Relaxed structures: Al4NPAs2

In Al4NPAs2, a fraction x of the Al atoms was replaced by In. Every composition used one cell of 8 atoms with 4 of these sites, and the atoms and the lattice relaxed.

Al3InNPAs2 (Amm2), unstable to distortion according to a learned potential, relaxed in r2SCAN:
{"group": "Amm2", "cell": {"a": 3.842, "b": 7.657, "c": 10.734}, "sites": [["Al", "2a", 0, 0, 0.4751], ["Al", "4e", 0.5, 0.2146, 0.2681], ["As", "4d", 0, 0.2374, 0.6339], ["In", "2a", 0, 0, 0.9944], ["N", "2b", 0.5, 0, 0.3723], ["P", "2b", 0.5, 0, 0.8542]]}

Al3InNPAs2 (Amm2), unstable to distortion according to a learned potential, relaxed in PBEsol:
{"group": "Amm2", "cell": {"a": 3.823, "b": 7.669, "c": 10.659}, "sites": [["Al", "2a", 0, 0, 0.4721], ["Al", "4e", 0.5, 0.2128, 0.2694], ["As", "4d", 0, 0.2357, 0.634], ["In", "2a", 0, 0, 0.9949], ["N", "2b", 0.5, 0, 0.3743], ["P", "2b", 0.5, 0, 0.8519]]}

Al2In2NPAs2 (Amm2), relaxed in r2SCAN:
{"group": "Amm2", "cell": {"a": 3.986, "b": 7.723, "c": 10.994}, "sites": [["Al", "4e", 0.5, 0.2132, 0.2667], ["As", "4d", 0, 0.2484, 0.141], ["In", "2a", 0, 0, 0.478], ["In", "2a", 0, 0, 0.9901], ["N", "2b", 0.5, 0, 0.3601], ["P", "2b", 0.5, 0, 0.8563]]}

Al2In2NPAs2 (Amm2), relaxed in PBEsol:
{"group": "Amm2", "cell": {"a": 3.982, "b": 7.717, "c": 10.918}, "sites": [["Al", "4e", 0.5, 0.2117, 0.2675], ["As", "4d", 0, 0.2483, 0.1411], ["In", "2a", 0, 0, 0.4776], ["In", "2a", 0, 0, 0.9886], ["N", "2b", 0.5, 0, 0.3625], ["P", "2b", 0.5, 0, 0.854]]}

AlIn3NPAs2 (Amm2), relaxed in r2SCAN:
{"group": "Amm2", "cell": {"a": 3.898, "b": 8.119, "c": 11.381}, "sites": [["Al", "2a", 0, 0, 0.4703], ["As", "4d", 0, 0.2315, 0.6175], ["In", "2a", 0, 0, 0.0037], ["In", "4e", 0.5, 0.2263, 0.2664], ["N", "2b", 0.5, 0, 0.3866], ["P", "2b", 0.5, 0, 0.8714]]}

AlIn3NPAs2 (Amm2), relaxed in PBEsol:
{"group": "Amm2", "cell": {"a": 3.854, "b": 8.094, "c": 11.39}, "sites": [["Al", "2a", 0, 0, 0.4655], ["As", "4d", 0, 0.2282, 0.6172], ["In", "2a", 0, 0, 0.0071], ["In", "4e", 0.5, 0.2268, 0.2674], ["N", "2b", 0.5, 0, 0.3857], ["P", "2b", 0.5, 0, 0.8724]]}
